Tetragonal Co3BGe from first principles

The starting structure is that of Mn3GeC (I4/mcm), with Mn replaced by Co, and C replaced by B.

VASP relaxed the atoms and the lattice in PBE, with PBE PAW potentials (B, Co, Ge_d), a 520 eV cutoff, Gaussian smearing of 0.1 eV and 7×7×7 k-points along the computed cell's own vectors. The spins are collinear and spin–orbit coupling is left out, so no moment has an orbital part. An atom's moment is the part within a sphere round it, so the atoms' moments needn't add up to the cell's. In a test, such moments on V to Ni lay typically 0.2 to 0.4 μB from measured ordered moments. In a test, a search of spin orders like the one below ended with antiparallel spins for three in four known antiferromagnets, and with parallel ones for seven in eight ferromagnets.

Computing times, on virtual CPUs of a shared server
Method | k-points | Work | Runs | Total CPU time
PBE (VASP) | 7×7×7 | 1 cell of 10 atoms, relaxed | 7 | 75 min
A total includes any relaxation, mostly from another method's geometry, and further runs for band edges, spin states, other properties or references, whose cells and meshes can differ.

The PBE formation energy is against the pure elements, each relaxed by the same method, and has no fitted corrections. In a test on known compounds, such values lay typically 0.05 eV per atom from measured enthalpies, and over 0.18 in one case of ten. It doesn't show whether the crystal is stable against other compounds.

The crystal is tetragonal (I4/mcm). Its 10-atom cell in JSON:
{"lattice_angstrom": [[-2.6217, 2.6217, 3.9112], [2.6217, -2.6217, 3.9112], [2.6217, 2.6217, -3.9112]], "species": ["B", "B", "Co", "Co", "Co", "Co", "Co", "Co", "Ge", "Ge"], "fractional": [[0.5, 0.5, 0.0], [0.0, 0.0, 0.0], [0.3195, 0.1805, 0.5], [0.1805, 0.6805, 0.8609], [0.6805, 0.8195, 0.5], [0.75, 0.75, 0.0], [0.8195, 0.3195, 0.1391], [0.25, 0.25, 0.0], [0.75, 0.25, 0.5], [0.25, 0.75, 0.5]]}

Spin moments in μB, in the same order of atoms:
PBE: 0.00 0.00 0.00 0.00 0.00 0.81 0.00 −0.81 0.00 0.00

Net spin moment of the 10-atom cell: PBE gives 0.00 μB
Formation energy: PBE gives −0.141 eV/atom
Volume: PBE gives 10.75 Å³ per atom

In PBE the state given has antiparallel spins that cancel, and no gap or one of under 0.1 eV. Its spins started with sizes of 2.5 μB on some of the Co. The crystal was first relaxed from a start with parallel spins, and two other patterns of signs were then tried at that geometry. The lower lay 9 meV per atom of Co below the first state, so it was relaxed in its turn and is the one given. The first had parallel spins, with a net moment of 2.33 μB for this cell. So small a difference leaves the true order open. The relaxation kept the symmetry of the atoms and their starting spins. Any distortions of under 0.02 Å were then averaged out.